CaWSe4 (I41/a)

This crystal was built from CaWO4 (C2/c) by replacing O by Se.

How was it computed?
r2SCAN: meta-GGA DFT (VASP), gave the structure
G0W0@r2SCAN: many-body GW (VASP), at the r2SCAN geometry
PBEsol: plane-wave DFT (VASP), relaxed for itself

Computing times, on virtual CPUs of a shared AMD EPYC server
Method | k-points | One run
r2SCAN (VASP) | 5×5×5 | 3.8 min on 12 CPUs
PBEsol (VASP) | 5×5×5 | 3.7 min on 4 CPUs
mBJ (VASP) | 5×5×5 | 34 min on 2 CPUs
LMBJ (VASP) | 5×5×5 | 39 min on 2 CPUs
G0W0@r2SCAN (VASP) | 3×3×3 | 31 min on 16 CPUs
evGW@r2SCAN (VASP) | 2×2×2 | 30 min on 16 CPUs
One run is the wall time to compute the 12-atom cell from scratch, at fixed geometry with those k-points, plus any analysis of its bands, orbitals and charges, which differs between methods.

The G0W0@r2SCAN k-mesh misses a band edge, which was reached by a step of 0.10 eV along the r2SCAN bands. Spin-orbit coupling is left out of the properties listed below, though the crystal holds W. Optical values are for the mean permittivity over polarisations, from direct transitions, broadened by 0.1 eV or more, and lack excitons, local fields and phonons. They have a k-mesh of their own (8×8×8), which can leave them a few per cent off. For G0W0@r2SCAN they come from the transitions of r2SCAN, all moved by the difference between the direct gaps, which can jump by a few tenths of an eV where that gap changes its k-point or its bands. The onset of absorption is not the band gap. In tests on known crystals, it was typically 23% too low in PBEsol and 8% too low in r2SCAN.

What does the calculation predict?
Band gap (eV): r2SCAN gives 0.66, G0W0@r2SCAN gives 1.33, PBEsol gives 0.32
Formation energy (eV/atom): r2SCAN gives −0.827, PBEsol gives −0.621
Volume per atom (Å³): r2SCAN gives 28.22, PBEsol gives 26.87
Onset of strong absorption (10 per μm), in eV: r2SCAN gives 1.60, G0W0@r2SCAN gives 2.17, PBEsol gives 1.33

In r2SCAN the gap is indirect; the valence edge is mainly Se p; the conduction edge is mainly W d. evGW@r2SCAN tends to overestimate gaps. The self-consistent evGW@r2SCAN in the program VASP gives a band gap of 1.71 eV.

What is known of its stability?
At 0 K, local-orbital PBEsol in the program SIESTA finds a vibration that is very soft or unstable.

Where are the atoms?
{"space_group": "I41/a (No. 88, origin choice 1)", "abc_angstrom": [6.495, 6.495, 16.053], "angles": [90, 90, 90], "sites": [["Se", "16f", 0.2648, 0.1396, 0.0794], ["Ca", "4b", 0, 0, 0.5], ["W", "4a", 0, 0, 0]]}